Relaxed structures: Fe2Pd6Au

One point defect at a time was put into Fe2Pd6Au: Pd-on-Fe antisite; Pd vacancy (next to 2 Au, 2 Fe and 8 Pd); H interstitial. The perfect cell has 27 atoms. Its lattice was held, and the atoms relaxed.

Fe2Pd6Au (Fmmm), spin-polarized, relaxed in PBEsol:
{"group": "Fmmm", "cell": {"a": 3.883, "b": 11.365, "c": 11.653}, "sites": [["Au", "4a", 0, 0, 0], ["Fe", "8i", 0, 0, 0.3316], ["Pd", "8h", 0, 0.1662, 0.5], ["Pd", "16m", 0, 0.1602, 0.1705]]}

A neutral Pd-on-Fe antisite in Fe2Pd6Au (Fmmm), 27-atom cell, spin-polarized, relaxed in r2SCAN:
{"group": "Fmm2", "cell": {"a": 11.436, "b": 11.788, "c": 11.798}, "sites": [["Au", "4a", 0, 0, 0.3308], ["Au", "8c", 0, 0.1678, 0.8345], ["Fe", "4a", 0, 0, 0.6669], ["Fe", "8c", 0, 0.1634, 0.1631], ["Fe", "8c", 0, 0.1679, 0.4998], ["Pd", "4a", 0, 0, 0.0058], ["Pd", "8d", 0.1573, 0, 0.5036], ["Pd", "8d", 0.1664, 0, 0.8317], ["Pd", "8d", 0.1676, 0, 0.1655], ["Pd", "16e", 0.157, 0.1673, 0.663], ["Pd", "16e", 0.1637, 0.1686, 0.0043], ["Pd", "16e", 0.1659, 0.1667, 0.3327]]}

A neutral Pd-on-Fe antisite in Fe2Pd6Au (Fmmm), 27-atom cell, spin-polarized, relaxed in PBEsol:
{"group": "Fmm2", "cell": {"a": 11.365, "b": 11.65, "c": 11.653}, "sites": [["Au", "4a", 0, 0, 0.3312], ["Au", "8c", 0, 0.168, 0.8338], ["Fe", "4a", 0, 0, 0.6658], ["Fe", "8c", 0, 0.1646, 0.1631], ["Fe", "8c", 0, 0.1676, 0.5009], ["Pd", "4a", 0, 0, 0.0058], ["Pd", "8d", 0.1582, 0, 0.5035], ["Pd", "8d", 0.1666, 0, 0.832], ["Pd", "8d", 0.1673, 0, 0.1655], ["Pd", "16e", 0.1583, 0.1673, 0.6631], ["Pd", "16e", 0.1638, 0.1684, 0.0039], ["Pd", "16e", 0.1661, 0.1667, 0.333]]}

A neutral Pd vacancy (next to 2 Au, 2 Fe and 8 Pd) in Fe2Pd6Au (Fmmm), 27-atom cell, spin-polarized, relaxed in r2SCAN:
{"group": "Fmm2", "cell": {"a": 11.788, "b": 11.798, "c": 11.436}, "sites": [["Au", "4a", 0, 0, 0.3322], ["Au", "8d", 0.1562, 0, 0.8388], ["Fe", "8c", 0, 0.1716, 0.8328], ["Fe", "16e", 0.1694, 0.1667, 0.3332], ["Pd", "4a", 0, 0, 0.6651], ["Pd", "8c", 0, 0.1693, 0.1715], ["Pd", "8c", 0, 0.1696, 0.493], ["Pd", "8d", 0.1666, 0, 0.1672], ["Pd", "8d", 0.1697, 0, 0.4975], ["Pd", "16e", 0.1641, 0.1708, 0.9933], ["Pd", "16e", 0.1669, 0.1696, 0.6739]]}

A neutral Pd vacancy (next to 2 Au, 2 Fe and 8 Pd) in Fe2Pd6Au (Fmmm), 27-atom cell, spin-polarized, relaxed in PBEsol:
{"group": "Fmm2", "cell": {"a": 11.65, "b": 11.653, "c": 11.365}, "sites": [["Au", "4a", 0, 0, 0.3321], ["Au", "8d", 0.1569, 0, 0.8386], ["Fe", "8c", 0, 0.1724, 0.8325], ["Fe", "16e", 0.1684, 0.1669, 0.3333], ["Pd", "4a", 0, 0, 0.6654], ["Pd", "8c", 0, 0.1692, 0.171], ["Pd", "8c", 0, 0.1695, 0.4937], ["Pd", "8d", 0.1666, 0, 0.1666], ["Pd", "8d", 0.1694, 0, 0.4979], ["Pd", "16e", 0.1644, 0.1706, 0.9936], ["Pd", "16e", 0.167, 0.1696, 0.6738]]}

A neutral H interstitial in Fe2Pd6Au (Fmmm), 27-atom cell, spin-polarized, relaxed in r2SCAN:
28
Lattice="5.8939 5.7178 0 5.8939 -5.7178 0 0 5.7178 -5.899" pbc="T T T"
Au 3.932 5.722 -5.888
Au 7.856 5.722 -5.888
Pd 5.894 7.621 -5.896
H 5.894 3.708 -3.995
Pd 5.894 -1.813 -3.891
Pd 5.894 1.777 -3.891
Pd 3.915 3.882 -3.88
Pd 7.873 3.882 -3.88
Fe 1.971 5.713 -3.926
Fe 9.817 5.713 -3.926
Fe 5.894 5.787 -3.877
Pd 3.926 7.56 -3.886
Pd 7.862 7.56 -3.886
Pd 3.93 -1.813 -2.011
Pd 7.858 -1.813 -2.011
Fe 5.894 -0.004 -1.965
Pd 3.922 1.812 -2.007
Pd 7.866 1.812 -2.007
Pd 5.894 3.87 -1.999
Fe 3.944 5.73 -1.988
Fe 7.844 5.73 -1.988
Pd 5.894 7.579 -2.003
Pd 1.968 -1.895 -0.004
Pd 5.894 -1.902 -0.003
Pd 9.82 -1.895 -0.004
Pd 1.972 1.891 -0.012
Pd 9.816 1.891 -0.012
Au 5.894 5.715 -0.018

A neutral H interstitial in Fe2Pd6Au (Fmmm), 27-atom cell, spin-polarized, relaxed in PBEsol:
28
Lattice="5.8252 5.6824 0 5.8252 -5.6824 0 0 5.6824 -5.8265" pbc="T T T"
Au 3.883 5.686 -5.822
Au 7.767 5.686 -5.822
Pd 5.825 7.572 -5.824
Fe 3.886 -0.002 -3.864
Fe 7.764 -0.002 -3.864
H 5.825 3.72 -3.936
Pd 5.825 -1.817 -3.841
Pd 5.825 1.783 -3.843
Pd 3.866 3.858 -3.836
Pd 7.785 3.858 -3.836
Fe 5.825 5.74 -3.842
Pd 3.881 7.509 -3.838
Pd 7.77 7.509 -3.838
Pd 3.883 -1.814 -1.986
Pd 7.768 -1.814 -1.986
Fe 5.825 -0.003 -1.96
Pd 3.878 1.81 -1.982
Pd 7.772 1.81 -1.982
Pd 5.825 3.852 -1.97
Fe 3.889 5.693 -1.963
Fe 7.762 5.693 -1.963
Pd 5.825 7.519 -1.98
Pd 1.944 -1.888 -0.002
Pd 5.825 -1.89 -0.016
Pd 9.706 -1.888 -0.002
Pd 1.948 1.882 -0.01
Pd 9.703 1.882 -0.01
Au 5.825 5.68 -0.007
